Relaxed structures: PtCuSn2

Films of PtCuSn2 with (10-10) faces were cut to different thicknesses. Each has the bulk's composition, and bare surfaces. The in-plane lattice was held at the bulk's, and all atoms relaxed.

The (10-10) surface of PtCuSn2 (P-3m1), 7.0 Å film, relaxed in LDA (VASP):
8
Lattice="4.0841 0 0 0 5.198 0 0 0 18.871" pbc="T T F"
Sn 0 1.391 6.668
Cu 2.042 2.682 7.699
Pt 2.042 0.09 7.754
Sn 0 3.875 8.755
Sn 2.042 1.323 10.116
Pt 0 5.108 11.117
Cu 0 2.516 11.172
Sn 2.042 3.807 12.204

The (10-10) surface of PtCuSn2 (P-3m1), 14.1 Å film, relaxed in LDA (VASP):
16
Lattice="4.0841 0 0 0 5.198 0 0 0 25.9163" pbc="T T F"
Sn 0 1.371 6.587
Pt 2.042 0.076 7.71
Cu 2.042 2.673 7.672
Sn 0 3.881 8.759
Sn 2.042 1.335 10.037
Cu 0 2.614 11.184
Pt 0 5.174 11.162
Sn 2.042 3.888 12.406
Sn 0 1.31 13.511
Cu 2.042 2.584 14.732
Pt 2.042 0.024 14.754
Sn 0 3.863 15.879
Sn 2.042 1.317 17.158
Cu 0 2.525 18.244
Pt 0 5.122 18.206
Sn 2.042 3.827 19.329
